Relaxed structures: MgC2

In MgC2, every Mg atom was replaced by Be, Ca or Sr. Each began in the structure of MgC2, and the atoms and the lattice relaxed within its symmetry.

MgC2 (P42/mnm), relaxed in vdW-DF3-opt1 (Quantum ESPRESSO):
{"group": "P4_2/mnm", "cell": {"a": 3.92, "c": 4.912}, "sites": [["C", "4f", 0.1132, 0.8868, 0.5], ["Mg", "2a", 0, 0, 0]]}

MgC2 (P42/mnm), relaxed in optB88-vdW (SIESTA):
{"group": "P4_2/mnm", "cell": {"a": 3.958, "c": 4.964}, "sites": [["C", "4f", 0.1146, 0.8854, 0.5], ["Mg", "2a", 0, 0, 0]]}

BeC2 (P42/mnm), unstable to distortion according to a learned potential, relaxed in vdW-DF3-opt1 (Quantum ESPRESSO):
{"group": "P4_2/mnm", "cell": {"a": 3.362, "c": 4.963}, "sites": [["Be", "2a", 0, 0, 0], ["C", "4f", 0.1322, 0.8678, 0.5]]}

CaC2 (P42/mnm), unstable to distortion according to a learned potential, relaxed in vdW-DF3-opt1 (Quantum ESPRESSO):
{"group": "P4_2/mnm", "cell": {"a": 4.364, "c": 5.267}, "sites": [["C", "4f", 0.1019, 0.8981, 0.5], ["Ca", "2a", 0, 0, 0]]}

SrC2 (P42/mnm), unstable to distortion according to a learned potential, relaxed in vdW-DF3-opt1 (Quantum ESPRESSO):
{"group": "P4_2/mnm", "cell": {"a": 4.622, "c": 5.6}, "sites": [["C", "4f", 0.0963, 0.9037, 0.5], ["Sr", "2a", 0, 0, 0]]}

SrC2 (P42/mnm), unstable to distortion according to a learned potential, relaxed in optB88-vdW (SIESTA):
{"group": "P4_2/mnm", "cell": {"a": 4.67, "c": 5.656}, "sites": [["C", "4f", 0.0976, 0.9024, 0.5], ["Sr", "2a", 0, 0, 0]]}
